Relaxed structures: Bi5SbSeTe8

One point defect at a time was put into a sheet of Bi5SbSeTe8: Se-on-Te antisite (site 2 of 8); Bi-on-Te antisite (site 2 of 8); Se-on-Te antisite (site 3 of 8). The perfect cell has 30 atoms. Its lattice was held, and the atoms relaxed.

A neutral Se-on-Te antisite (site 2 of 8) in a sheet of Bi5SbSeTe8, 30-atom cell, relaxed in PBEsol:
30
Lattice="2.1489 11.1934 0 -8.5954 0 0 0 0 20.5193" pbc="T T F"
Te -4.296 2.564 6.552
Te -0.003 2.562 6.553
Te -6.447 6.27 6.567
Te -2.144 6.253 6.557
Te 0.001 9.848 6.673
Te -4.302 9.854 6.667
Bi -2.15 1.248 8.257
Bi -6.445 1.254 8.254
Bi -4.293 5.037 8.305
Bi -0.001 5.026 8.311
Bi -2.155 8.636 8.443
Bi -6.44 8.638 8.451
Te -4.304 0.02 10.307
Te 0.007 0.057 10.328
Te -6.437 3.723 10.292
Te -2.158 3.721 10.293
Se -4.3 7.435 10.332
Se 0 7.457 10.318
Sb -6.495 6.264 12.141
Sb -2.103 6.263 12.143
Bi 0.004 2.548 12.327
Bi -4.3 9.856 12.276
Bi -0.001 9.887 12.279
Bi -4.301 2.493 12.356
Se 0 5.159 13.609
Te -4.298 5.142 13.855
Te -6.456 1.167 14.028
Te -2.136 1.18 14.032
Te -6.461 8.573 13.984
Te -2.135 8.572 13.984

A neutral Bi-on-Te antisite (site 2 of 8) in a sheet of Bi5SbSeTe8, 30-atom cell, relaxed in PBEsol:
30
Lattice="2.1489 11.1934 0 -8.5954 0 0 0 0 20.5193" pbc="T T F"
Te 0.016 2.572 6.534
Te -4.312 2.586 6.553
Te -6.445 6.227 6.556
Te -2.159 6.242 6.554
Te -4.298 9.855 6.648
Te -0.001 9.875 6.622
Bi -2.147 1.248 8.194
Bi -6.446 1.259 8.234
Bi 0.005 5.038 8.303
Bi -4.308 5.059 8.356
Bi -2.154 8.636 8.415
Bi -6.43 8.659 8.435
Se -4.296 7.481 10.219
Te -4.287 0.034 10.285
Te -0.015 0.007 10.27
Te -6.459 3.721 10.301
Te -2.139 3.72 10.305
Se -0.005 7.415 10.34
Sb -6.509 6.239 12.188
Sb -2.085 6.237 12.182
Bi -4.31 9.873 12.198
Bi 0.009 9.883 12.231
Bi -4.29 2.494 12.327
Bi -0.001 2.557 12.421
Te -4.299 5.157 13.835
Te -6.441 8.583 13.934
Te -2.155 8.591 13.926
Te -6.44 1.132 14.008
Te -2.148 1.154 14.03
Bi 0 5.172 14.066

A neutral Se-on-Te antisite (site 3 of 8) in a sheet of Bi5SbSeTe8, 30-atom cell, relaxed in PBEsol:
30
Lattice="2.1489 11.1934 0 -8.5954 0 0 0 0 20.5193" pbc="T T F"
Te -4.316 2.576 6.573
Te 0.016 2.578 6.576
Te -6.441 6.234 6.577
Te -2.152 6.169 6.666
Te -0.007 9.848 6.655
Te -4.294 9.938 6.71
Bi -2.15 1.252 8.236
Bi -6.446 1.32 8.332
Bi -4.348 4.997 8.388
Bi 0.054 5.003 8.39
Bi -6.443 8.641 8.419
Bi -2.152 8.629 8.437
Te -4.289 0.021 10.296
Te -0.008 0.017 10.294
Se -6.447 3.73 10.301
Te -2.149 3.72 10.3
Se -4.296 7.451 10.311
Se -0.002 7.457 10.314
Sb -6.45 6.233 12.075
Sb -2.148 6.291 12.138
Bi -4.299 9.868 12.247
Bi -4.352 2.523 12.255
Bi 0.056 2.523 12.252
Bi -0.002 9.881 12.252
Te -4.308 5.14 13.83
Te 0.01 5.135 13.83
Te -2.144 1.247 13.922
Te -6.447 8.524 13.92
Te -6.448 1.163 14.002
Te -2.148 8.599 13.975
